Li2InBiS4 (C2/m)

Li2InBiS4 was built from Li2LuBiS4 (C2/m; itself made from RbBiS2 by substitution) by replacing Lu by Y, then replacing Y by In.

VASP relaxed the cell in PBEsol, with PBE PAW potentials (Li_sv, S, In_d, Bi_d), a 520 eV cutoff, Gaussian smearing of 0.02 eV, at least 30 steps in each loop of a response to a field. That geometry also served for mBJ (VASP). A copy was also relaxed with the machine-learned potential PET-MAD-S 1.6+D3(BJ).

Computing times, on virtual CPUs of a shared server
Method | k-points | One run
PBEsol (VASP) | 6×4×6 | 70 s on 2 CPUs
mBJ (VASP) | 6×4×6 | 2.8 min on 1 CPU
PET-MAD-S 1.6+D3(BJ) | n/a | under 1 s on 1 CPU
One run is the wall time to compute the 8-atom cell from scratch, at fixed geometry with those k-points, plus any analysis of its bands, orbitals and charges, which differs between methods.

Spin-orbit coupling is left out of the properties listed below, though the crystal holds Bi. The formation energy's elemental references include the S8 molecule.

Method | Band gap (eV) | Formation energy (eV/atom) | Volume per atom (Å³) | Bulk modulus (GPa)
PBEsol | 1.30 | −0.847 | 19.54 | n/a
mBJ | 2.18 | n/a | n/a | n/a
PET-MAD-S 1.6+D3(BJ) | n/a | −1.067 | 19.61 | 50

In PBEsol the gap is indirect; the valence edge is mainly S p; the conduction edge is mainly In s and S p. Local-orbital vdW-DF in the program SIESTA disagrees on the volume per atom, giving 21.77 Å³.

At 0 K, PET-MAD-S 1.6+D3(BJ) finds no imaginary vibration in a supercell of 64 atoms.

The crystal is monoclinic (C2/m). Its primitive cell in JSON:
{"lattice_angstrom": [[0.0, 3.82, 0.0], [-1.0163, 0.0, 6.5634], [6.2552, -1.91, -0.1415]], "species": ["Li", "Li", "S", "S", "S", "S", "In", "Bi"], "fractional": [[0.7502, 0.2538, 0.5005], [0.2498, 0.7462, 0.4995], [0.1248, 0.3896, 0.2496], [0.3684, 0.1393, 0.7369], [0.6316, 0.8607, 0.2631], [0.8752, 0.6104, 0.7504], [0.5, 0.5, 0.0], [0.0, 0.0, 0.0]]}